Relaxed structures: HfZrO4

In HfZrO4, every Hf atom was replaced by Ti or Nb. Each began in the structure of HfZrO4, and the atoms and the lattice relaxed within its symmetry.

NbZrO4 (Pc), relaxed in PBE (VASP):
{"group": "Pc", "cell": {"a": 5.129, "b": 5.154, "c": 5.335, "beta": 101.79}, "sites": [["Nb", "2a", 0.2783, 0.2995, 0.7063], ["O", "2a", 0.0756, 0.4232, 0.3558], ["O", "2a", 0.432, 0.0034, 0.9786], ["O", "2a", 0.5544, 0.4973, 0.0148], ["O", "2a", 0.9425, 0.082, 0.6545], ["Zr", "2a", 0.7172, 0.199, 0.29]]}
